Relaxed structures: Li5SbO5

One point defect at a time was put into Li5SbO5: Li vacancy (site 2 of 3); O vacancy (site 2 of 3). The perfect cell has 33 atoms. Its lattice was held, and the atoms relaxed.

Li5SbO5 (C2/m), relaxed in PBE (VASP):
{"group": "C2/m", "cell": {"a": 9.79, "b": 4.06, "c": 5.858, "beta": 109.02}, "sites": [["Li", "2c", 0, 0, 0.5], ["Li", "4i", 0.189, 0.5, 0.861], ["Li", "4i", 0.2127, 0.5, 0.3431], ["O", "2b", 0, 0.5, 0], ["O", "4i", 0.1442, 0, 0.8252], ["O", "4i", 0.1581, 0, 0.3178], ["Sb", "2a", 0, 0, 0]]}

A neutral Li vacancy (site 2 of 3) in Li5SbO5 (C2/m), 33-atom cell, spin-polarized, relaxed in PBE (VASP):
{"group": "P-1", "cell": {"a": 6.611, "b": 7.127, "c": 7.813, "alpha": 73.96, "beta": 87.5, "gamma": 69.2}, "sites": [["Li", "2i", 0.0372, 0.6148, 0.0975], ["Li", "2i", 0.1656, 0.833, 0.3376], ["Li", "2i", 0.1762, 0.9853, 0.9018], ["Li", "2i", 0.1848, 0.6754, 0.7791], ["Li", "2i", 0.3076, 0.0613, 0.5637], ["Li", "2i", 0.3588, 0.2842, 0.7708], ["Li", "2i", 0.4899, 0.3478, 0.4284], ["O", "1d", 0.5, 0, 0], ["O", "2i", 0.067, 0.1146, 0.1188], ["O", "2i", 0.0812, 0.2429, 0.7045], ["O", "2i", 0.1919, 0.3312, 0.344], ["O", "2i", 0.2337, 0.4223, 0.9663], ["O", "2i", 0.2582, 0.5589, 0.5606], ["O", "2i", 0.3939, 0.8033, 0.7693], ["O", "2i", 0.4173, 0.9031, 0.3672], ["Sb", "1g", 0, 0.5, 0.5], ["Sb", "2i", 0.3349, 0.1671, 0.1675]]}

A neutral O vacancy (site 2 of 3) in Li5SbO5 (C2/m), 33-atom cell, relaxed in PBE (VASP):
{"group": "P-1", "cell": {"a": 6.611, "b": 7.127, "c": 7.813, "alpha": 73.96, "beta": 87.5, "gamma": 69.2}, "sites": [["Li", "1f", 0.5, 0, 0.5], ["Li", "2i", 0.028, 0.1069, 0.6014], ["Li", "2i", 0.1466, 0.1893, 0.2642], ["Li", "2i", 0.1553, 0.4887, 0.3936], ["Li", "2i", 0.1736, 0.3267, 0.8371], ["Li", "2i", 0.3076, 0.558, 0.0609], ["Li", "2i", 0.3499, 0.8031, 0.2487], ["Li", "2i", 0.489, 0.8484, 0.9227], ["O", "2i", 0.0757, 0.6072, 0.6097], ["O", "2i", 0.0862, 0.7414, 0.202], ["O", "2i", 0.175, 0.8286, 0.8287], ["O", "2i", 0.2518, 0.9265, 0.4576], ["O", "2i", 0.2612, 0.0596, 0.0496], ["O", "2i", 0.3907, 0.2858, 0.285], ["O", "2i", 0.4266, 0.3972, 0.8682], ["Sb", "1a", 0, 0, 0], ["Sb", "2i", 0.3508, 0.6518, 0.6529]]}
